Relaxed structures: Sb4SeTe5

Sheets with different numbers of (001) layers were taken from layered Sb4SeTe5, stacked as in the bulk. Indices refer to the conventional cell of the ordered crystal (P2/m). On the hexagonal axes of the simpler crystal in which Se and Te aren't told apart, (001) is of the type {0001}. Each sheet stands free in vacuum, and its atoms and in-plane lattice relaxed.

A sheet of Sb4SeTe5 (P2/m), 1 layer, relaxed in PBE+D3(BJ) (VASP):
10
Lattice="7.2699 0 0 0 4.1968 0 0 0 20.3696" pbc="T T F"
Te 6.065 2.098 6.478
Te 2.398 0 6.637
Sb 4.891 0 8.248
Sb 1.137 2.098 8.351
Se 0 0 10.185
Te 3.635 2.098 10.185
Sb 6.133 2.098 12.019
Sb 2.379 0 12.122
Te 4.872 0 13.733
Te 1.205 2.098 13.891

A sheet of Sb4SeTe5 (P2/m), 2 layers, relaxed in PBE+D3(BJ) (VASP):
20
Lattice="7.2844 0 0 0 4.2109 0 0 0 30.3794" pbc="T T F"
Te 6.119 2.105 6.513
Te 2.449 0 6.668
Sb 4.95 0 8.278
Sb 1.187 2.105 8.37
Se 0.044 0 10.203
Te 3.685 2.105 10.209
Sb 6.192 2.105 12.021
Sb 2.434 0 12.142
Te 4.939 0 13.75
Te 1.25 2.105 13.911
Te 3.735 2.105 16.468
Te 0.046 0 16.629
Sb 2.551 0 18.238
Sb 6.078 2.105 18.358
Se 4.941 0 20.176
Te 1.3 2.105 20.17
Sb 3.798 2.105 22.009
Sb 0.035 0 22.101
Te 2.536 0 23.711
Te 6.15 2.105 23.866
